Relaxed structures: Na2TiTeO6

In Na2TiTeO6, every Ti atom was replaced by Ge, Sn or Hf. Each began in the structure of Na2TiTeO6, and the atoms and the lattice relaxed within its symmetry.

Na2TiTeO6 (R-3), relaxed in CAM-B3LYP+SOC:
{"group": "R-3", "cell": {"a": 5.344, "c": 13.158}, "sites": [["Na", "6c", 0, 0, 0.2508], ["O", "18f", 0.0044, 0.5663, 0.2494], ["Te", "3b", 0, 0, 0.5], ["Ti", "3a", 0, 0, 0]]}

Na2GeTeO6 (R-3), relaxed in PBEsol:
{"group": "R-3", "cell": {"a": 5.326, "c": 12.942}, "sites": [["Ge", "3a", 0, 0, 0], ["Na", "6c", 0, 0, 0.2492], ["O", "18f", 0.0023, 0.4244, 0.7492], ["Te", "3b", 0, 0, 0.5]]}

Na2GeTeO6 (R-3), relaxed in r2SCAN:
{"group": "R-3", "cell": {"a": 5.294, "c": 12.89}, "sites": [["Ge", "3a", 0, 0, 0], ["Na", "6c", 0, 0, 0.2494], ["O", "18f", 0.002, 0.4275, 0.7493], ["Te", "3b", 0, 0, 0.5]]}

Na2GeTeO6 (R-3), relaxed in CAM-B3LYP+SOC:
{"group": "R-3", "cell": {"a": 5.263, "c": 12.873}, "sites": [["Ge", "3a", 0, 0, 0], ["Na", "6c", 0, 0, 0.2497], ["O", "18f", 0.0011, 0.4282, 0.7495], ["Te", "3b", 0, 0, 0.5]]}

Na2SnTeO6 (R-3), relaxed in HSE06:
{"group": "R-3", "cell": {"a": 5.458, "c": 13.377}, "sites": [["Na", "6c", 0, 0, 0.2527], ["O", "18f", 0.0143, 0.5878, 0.248], ["Sn", "3a", 0, 0, 0], ["Te", "3b", 0, 0, 0.5]]}

Na2SnTeO6 (R-3), relaxed in r2SCAN:
{"group": "R-3", "cell": {"a": 5.471, "c": 13.368}, "sites": [["Na", "6c", 0, 0, 0.2533], ["O", "18f", 0.0142, 0.5904, 0.2483], ["Sn", "3a", 0, 0, 0], ["Te", "3b", 0, 0, 0.5]]}

Na2SnTeO6 (R-3), relaxed in CAM-B3LYP+SOC:
{"group": "R-3", "cell": {"a": 5.44, "c": 13.365}, "sites": [["Na", "6c", 0, 0, 0.2536], ["O", "18f", 0.0146, 0.4249, 0.2481], ["Sn", "3a", 0, 0, 0], ["Te", "3b", 0, 0, 0.5]]}

Na2HfTeO6 (R-3), relaxed in PBEsol:
{"group": "R-3", "cell": {"a": 5.513, "c": 13.599}, "sites": [["Hf", "3a", 0, 0, 0], ["Na", "6c", 0, 0, 0.2516], ["O", "18f", 0.0133, 0.5778, 0.2478], ["Te", "3b", 0, 0, 0.5]]}

Na2HfTeO6 (R-3), relaxed in r2SCAN:
{"group": "R-3", "cell": {"a": 5.504, "c": 13.571}, "sites": [["Hf", "3a", 0, 0, 0], ["Na", "6c", 0, 0, 0.252], ["O", "18f", 0.0146, 0.436, 0.2475], ["Te", "3b", 0, 0, 0.5]]}

Na2HfTeO6 (R-3), relaxed in CAM-B3LYP+SOC:
{"group": "R-3", "cell": {"a": 5.489, "c": 13.578}, "sites": [["Hf", "3a", 0, 0, 0], ["Na", "6c", 0, 0, 0.2523], ["O", "18f", 0.0157, 0.5797, 0.2472], ["Te", "3b", 0, 0, 0.5]]}

Na2GeTeO6 (R-3), held on the lattice of Na2TiTeO6, relaxed in HSE06:
{"group": "R-3", "cell": {"a": 5.359, "c": 13.175}, "sites": [["Ge", "3a", 0, 0, 0], ["Na", "6c", 0, 0, 0.2501], ["O", "18f", 0.0004, 0.4342, 0.7497], ["Te", "3b", 0, 0, 0.5]]}

Na2GeTeO6 (R-3), held on the lattice of Na2TiTeO6, relaxed in PBEsol:
{"group": "R-3", "cell": {"a": 5.381, "c": 13.22}, "sites": [["Ge", "3a", 0, 0, 0], ["Na", "6c", 0, 0, 0.2498], ["O", "18f", 0.0019, 0.4277, 0.7493], ["Te", "3b", 0, 0, 0.5]]}

Na2GeTeO6 (R-3), held on the lattice of Na2TiTeO6, relaxed in r2SCAN:
{"group": "R-3", "cell": {"a": 5.372, "c": 13.193}, "sites": [["Ge", "3a", 0, 0, 0], ["Na", "6c", 0, 0, 0.2499], ["O", "18f", 0.0013, 0.4316, 0.7495], ["Te", "3b", 0, 0, 0.5]]}

Na2GeTeO6 (R-3), held on the lattice of Na2TiTeO6, relaxed in CAM-B3LYP+SOC:
{"group": "R-3", "cell": {"a": 5.344, "c": 13.158}, "sites": [["Ge", "3a", 0, 0, 0], ["Na", "6c", 0, 0, 0.2503], ["O", "18f", 0.0003, 0.4327, 0.7497], ["Te", "3b", 0, 0, 0.5]]}
